Relaxed structures: K2TiWO6

In K2TiWO6, one O atom in 18 (next to 1 W) was replaced by N or Cl. All runs used one cell of 30 atoms, in which the atoms and the lattice relaxed.

N substituting for O (next to 1 W) in K2TiWO6 (Amm2), 1 in 18, relaxed in PBEsol:
30
Lattice="0 -0.0437 -5.5916 -7.8407 0 0 0 8.392 2.8609" pbc="T T T"
W 0 -0.039 -5.582
N 0 1.372 -4.069
O -3.92 1.41 -3.986
O -3.92 4.14 -3.972
O 0 4.178 -4.012
W 0 2.683 -2.851
Ti -3.92 2.752 -2.764
K -5.804 5.543 -2.658
K -2.037 5.543 -2.658
Ti -3.92 8.327 -2.718
O -5.96 2.776 -2.601
O -1.881 2.776 -2.601
O -5.961 8.344 -2.571
O -1.88 8.344 -2.571
O 0 1.364 -1.251
O -3.92 1.367 -1.197
O -3.92 4.23 -1.164
O 0 4.221 -1.166
O -3.92 6.953 -1.151
O 0 6.961 -1.188
K -5.781 2.797 0.089
K -2.059 2.797 0.089
Ti -3.92 5.566 0.06
W 0 5.557 0.059
O -5.962 5.603 0.225
O -1.878 5.603 0.225
K -5.782 8.353 0.158
K -2.059 8.353 0.158
O 0 6.997 1.621
O -3.92 7.031 1.659

Cl substituting for O (next to 1 W) in K2TiWO6 (Amm2), 1 in 18, relaxed in PBEsol:
30
Lattice="0 -0.3121 -5.7373 -7.8673 0 0 0 8.7711 3.3351" pbc="T T T"
Cl 0 1.223 -4.108
O -3.934 1.423 -3.855
O -3.934 4.162 -3.869
O 0 4.241 -3.745
Ti -3.934 2.65 -2.643
K -5.726 5.563 -2.466
K -2.142 5.563 -2.466
O -6.01 2.843 -2.44
O -1.857 2.843 -2.44
O -6.016 8.346 -2.414
O -1.851 8.346 -2.414
W 0 2.981 -2.29
O 0 1.356 -1.239
O -3.934 1.413 -1.118
O 0 6.935 -1.13
O 0 4.216 -0.881
O -3.934 4.395 -0.907
O -3.934 7.16 -0.918
K -5.672 2.861 0.302
K -2.196 2.861 0.302
Ti -3.934 5.635 0.315
W 0 5.735 0.426
O -6.006 5.757 0.437
O -1.861 5.757 0.437
K -5.697 8.555 0.476
K -2.171 8.555 0.476
O 0 7.273 1.752
O -3.934 7.358 1.994
W 0 8.502 3.146
Ti -3.934 8.576 3.233
